Relaxed structures: HgBa2CuO4

In HgBa2CuO4, every Cu atom was replaced by Fe, Co or Cd. Each began in the structure of HgBa2CuO4, and the atoms and the lattice relaxed within its symmetry.

HgBa2CuO4 (P4/mmm), relaxed in PBEsol (VASP):
{"group": "P4/mmm", "cell": {"a": 3.871, "c": 9.626}, "sites": [["Ba", "2h", 0.5, 0.5, 0.3029], ["Cu", "1b", 0, 0, 0.5], ["Hg", "1a", 0, 0, 0], ["O", "2e", 0, 0.5, 0.5], ["O", "2g", 0, 0, 0.2069]]}

HgBa2FeO4 (P4/mmm), spin-polarized, relaxed in PBEsol (VASP):
{"group": "P4/mmm", "cell": {"a": 3.897, "c": 9.558}, "sites": [["Ba", "2h", 0.5, 0.5, 0.3011], ["Fe", "1b", 0, 0, 0.5], ["Hg", "1a", 0, 0, 0], ["O", "2e", 0, 0.5, 0.5], ["O", "2g", 0, 0, 0.3056]]}

HgBa2CdO4 (P4/mmm), held on the lattice of HgBa2CuO4, relaxed in PBEsol (VASP):
{"group": "P4/mmm", "cell": {"a": 3.871, "c": 9.626}, "sites": [["Ba", "2h", 0.5, 0.5, 0.2898], ["Cd", "1b", 0, 0, 0.5], ["Hg", "1a", 0, 0, 0], ["O", "2e", 0, 0.5, 0.5], ["O", "2g", 0, 0, 0.211]]}
